Computed properties of PdCu2In2 (R-3m)

This crystal was built from PdAu2Zn2 (R-3m) by replacing Au by Cu, then replacing Zn by In.

We optimised the atoms and lattice with plane-wave r2SCAN in our DFT code, keeping the symmetry. For comparison we relaxed it with the hybrid HSE06 (our DFT code), PBEsol (our DFT code) and the machine-learned potential PET-OMat-S.

Computing times, on virtual CPUs of a shared AMD EPYC server
Method | k-points | One run
r2SCAN (our DFT code) | 11×11×11 | 83 s on 1 CPU
r2SCAN (VASP) | 11×11×11 | not given
PBEsol (our DFT code) | 11×11×11 | 46 s on 1 CPU
r2SCAN+D3(BJ) (our DFT code) | 11×11×11 | 44 s on 1 CPU
HSE06 (our DFT code) | 9×9×9 | 37 s on 8 CPUs
HSE03 (our DFT code) | 9×9×9 | 36 s on 8 CPUs
PET-OMat-S | n/a | under 1 s on 1 CPU
One run is the wall time to compute the 5-atom cell from scratch, at fixed geometry with those k-points, plus any analysis of its bands, orbitals and charges, which differs between methods.

A machine-learned potential finds that this structure, once disturbed, distorts and gains at least 36 meV per atom. r2SCAN: This metal's shear constants change too much with the k-mesh or smearing to give. HSE06 tends to make a metal's bands too wide and its moments too large, so a GGA is often nearer to measurement. The density of states is a broadened average over interpolated bands, and can be 20% or more from the value at the Fermi level itself.

The crystal is trigonal (R-3m). Its primitive cell in extended XYZ format, in Å:
5
Lattice="2.2078 1.2747 4.7872 -2.2078 1.2747 4.7872 0 -2.5493 4.7872" pbc="T T T"
In 0 0 5.738
In 0 0 8.624
Pd 0 0 0
Cu 0 0 2.679
Cu 0 0 11.682

Property | r2SCAN | HSE06 | PBEsol | PET-OMat-S
Formation energy (eV/atom) | −0.156 | −0.272 | −0.137 | −0.132
Volume per atom (Å³) | 16.17 | 16.41 | 15.88 | 16.69
Bulk modulus (GPa) | n/a | 106 | n/a | 99
Density of states at E_F (states/eV per atom) | 0.25 | 0.23 | 0.26 | n/a
Highest phonon at Γ (cm⁻¹) | n/a | 171 | 181 | 169

It has no band gap in r2SCAN. It has none in HSE06 or HSE03 either.

At 0 K, HSE06 finds no imaginary vibration at the zone centre, though PET-OMat-S finds it unstable, with imaginary vibration in a supercell of 40 atoms (down to 39i cm⁻¹).